Relaxed structures: Hf2ZrS3Se3

Biaxial strain was applied to Hf2ZrS3Se3 in the (0001) plane. Positive strain is tensile. The atoms and the rest of the lattice relaxed, so that the only stress is the imposed one.

Hf2ZrS3Se3 (P3m1), relaxed in r2SCAN+D3(BJ) (VASP):
{"group": "P3m1", "cell": {"a": 3.694, "c": 18.092}, "sites": [["Hf", "1a", 0, 0, 0.331], ["Hf", "1a", 0, 0, 0.6658], ["S", "1b", "1/3", "2/3", 0.7432], ["S", "1c", "2/3", "1/3", 0.255], ["S", "1c", "2/3", "1/3", 0.5885], ["Se", "1b", "1/3", "2/3", 0.0879], ["Se", "1b", "1/3", "2/3", 0.4193], ["Se", "1c", "2/3", "1/3", 0.9103], ["Zr", "1a", 0, 0, 0.9991]]}

Hf2ZrS3Se3 (P3m1), -1.5% biaxial strain in the (0001) plane, relaxed in r2SCAN+D3(BJ) (VASP):
{"group": "P3m1", "cell": {"a": 3.64, "c": 18.203}, "sites": [["Hf", "1a", 0, 0, 0.3311], ["Hf", "1a", 0, 0, 0.6658], ["S", "1b", "1/3", "2/3", 0.7441], ["S", "1c", "2/3", "1/3", 0.2541], ["S", "1c", "2/3", "1/3", 0.5876], ["Se", "1b", "1/3", "2/3", 0.0887], ["Se", "1b", "1/3", "2/3", 0.42], ["Se", "1c", "2/3", "1/3", 0.9096], ["Zr", "1a", 0, 0, 0.9991]]}

Hf2ZrS3Se3 (P3m1), -1.5% biaxial strain in the (0001) plane, relaxed in rev-vdW-DF2 (VASP):
{"group": "P3m1", "cell": {"a": 3.629, "c": 18.125}, "sites": [["Hf", "1a", 0, 0, 0.3312], ["Hf", "1a", 0, 0, 0.6655], ["S", "1b", "1/3", "2/3", 0.7455], ["S", "1c", "2/3", "1/3", 0.2526], ["S", "1c", "2/3", "1/3", 0.5857], ["Se", "1b", "1/3", "2/3", 0.0907], ["Se", "1b", "1/3", "2/3", 0.4221], ["Se", "1c", "2/3", "1/3", 0.9075], ["Zr", "1a", 0, 0, 0.9991]]}

Hf2ZrS3Se3 (P3m1), -0.75% biaxial strain in the (0001) plane, relaxed in r2SCAN+D3(BJ) (VASP):
{"group": "P3m1", "cell": {"a": 3.668, "c": 18.147}, "sites": [["Hf", "1a", 0, 0, 0.3311], ["Hf", "1a", 0, 0, 0.6658], ["S", "1b", "1/3", "2/3", 0.7436], ["S", "1c", "2/3", "1/3", 0.2545], ["S", "1c", "2/3", "1/3", 0.588], ["Se", "1b", "1/3", "2/3", 0.0883], ["Se", "1b", "1/3", "2/3", 0.4196], ["Se", "1c", "2/3", "1/3", 0.91], ["Zr", "1a", 0, 0, 0.9991]]}

Hf2ZrS3Se3 (P3m1), -0.75% biaxial strain in the (0001) plane, relaxed in rev-vdW-DF2 (VASP):
{"group": "P3m1", "cell": {"a": 3.657, "c": 18.061}, "sites": [["Hf", "1a", 0, 0, 0.3311], ["Hf", "1a", 0, 0, 0.6657], ["S", "1b", "1/3", "2/3", 0.7451], ["S", "1c", "2/3", "1/3", 0.253], ["S", "1c", "2/3", "1/3", 0.5863], ["Se", "1b", "1/3", "2/3", 0.0901], ["Se", "1b", "1/3", "2/3", 0.4217], ["Se", "1c", "2/3", "1/3", 0.908], ["Zr", "1a", 0, 0, 0.9991]]}

Hf2ZrS3Se3 (P3m1), +0.75% biaxial strain in the (0001) plane, relaxed in r2SCAN+D3(BJ) (VASP):
{"group": "P3m1", "cell": {"a": 3.723, "c": 18.022}, "sites": [["Hf", "1a", 0, 0, 0.3311], ["Hf", "1a", 0, 0, 0.6657], ["S", "1b", "1/3", "2/3", 0.7426], ["S", "1c", "2/3", "1/3", 0.2555], ["S", "1c", "2/3", "1/3", 0.5888], ["Se", "1b", "1/3", "2/3", 0.0875], ["Se", "1b", "1/3", "2/3", 0.419], ["Se", "1c", "2/3", "1/3", 0.9106], ["Zr", "1a", 0, 0, 0.9991]]}

Hf2ZrS3Se3 (P3m1), +0.75% biaxial strain in the (0001) plane, relaxed in rev-vdW-DF2 (VASP):
{"group": "P3m1", "cell": {"a": 3.712, "c": 17.931}, "sites": [["Hf", "1a", 0, 0, 0.3309], ["Hf", "1a", 0, 0, 0.6657], ["S", "1b", "1/3", "2/3", 0.7443], ["S", "1c", "2/3", "1/3", 0.2539], ["S", "1c", "2/3", "1/3", 0.5872], ["Se", "1b", "1/3", "2/3", 0.0892], ["Se", "1b", "1/3", "2/3", 0.421], ["Se", "1c", "2/3", "1/3", 0.9089], ["Zr", "1a", 0, 0, 0.999]]}

Hf2ZrS3Se3 (P3m1), +1.5% biaxial strain in the (0001) plane, relaxed in r2SCAN+D3(BJ) (VASP):
{"group": "P3m1", "cell": {"a": 3.751, "c": 17.957}, "sites": [["Hf", "1a", 0, 0, 0.3311], ["Hf", "1a", 0, 0, 0.6657], ["S", "1b", "1/3", "2/3", 0.7421], ["S", "1c", "2/3", "1/3", 0.256], ["S", "1c", "2/3", "1/3", 0.5892], ["Se", "1b", "1/3", "2/3", 0.0872], ["Se", "1b", "1/3", "2/3", 0.4187], ["Se", "1c", "2/3", "1/3", 0.911], ["Zr", "1a", 0, 0, 0.999]]}

Hf2ZrS3Se3 (P3m1), +1.5% biaxial strain in the (0001) plane, relaxed in rev-vdW-DF2 (VASP):
{"group": "P3m1", "cell": {"a": 3.74, "c": 17.866}, "sites": [["Hf", "1a", 0, 0, 0.331], ["Hf", "1a", 0, 0, 0.6656], ["S", "1b", "1/3", "2/3", 0.7437], ["S", "1c", "2/3", "1/3", 0.2544], ["S", "1c", "2/3", "1/3", 0.5876], ["Se", "1b", "1/3", "2/3", 0.0888], ["Se", "1b", "1/3", "2/3", 0.4207], ["Se", "1c", "2/3", "1/3", 0.9092], ["Zr", "1a", 0, 0, 0.999]]}

Hf2ZrS3Se3 (P3m1), +1.5% biaxial strain in the (0001) plane, other dimensions held, relaxed in r2SCAN+D3(BJ) (VASP):
{"group": "P3m1", "cell": {"a": 3.751, "c": 18.085}, "sites": [["Hf", "1a", 0, 0, 0.3311], ["Hf", "1a", 0, 0, 0.6657], ["S", "1b", "1/3", "2/3", 0.7417], ["S", "1c", "2/3", "1/3", 0.2564], ["S", "1c", "2/3", "1/3", 0.5898], ["Se", "1b", "1/3", "2/3", 0.0866], ["Se", "1b", "1/3", "2/3", 0.4181], ["Se", "1c", "2/3", "1/3", 0.9115], ["Zr", "1a", 0, 0, 0.999]]}

Hf2ZrS3Se3 (P3m1), +1.5% biaxial strain in the (0001) plane, other dimensions held, relaxed in rev-vdW-DF2 (VASP):
{"group": "P3m1", "cell": {"a": 3.74, "c": 17.989}, "sites": [["Hf", "1a", 0, 0, 0.331], ["Hf", "1a", 0, 0, 0.6657], ["S", "1b", "1/3", "2/3", 0.7433], ["S", "1c", "2/3", "1/3", 0.2549], ["S", "1c", "2/3", "1/3", 0.5881], ["Se", "1b", "1/3", "2/3", 0.0883], ["Se", "1b", "1/3", "2/3", 0.4202], ["Se", "1c", "2/3", "1/3", 0.9097], ["Zr", "1a", 0, 0, 0.999]]}
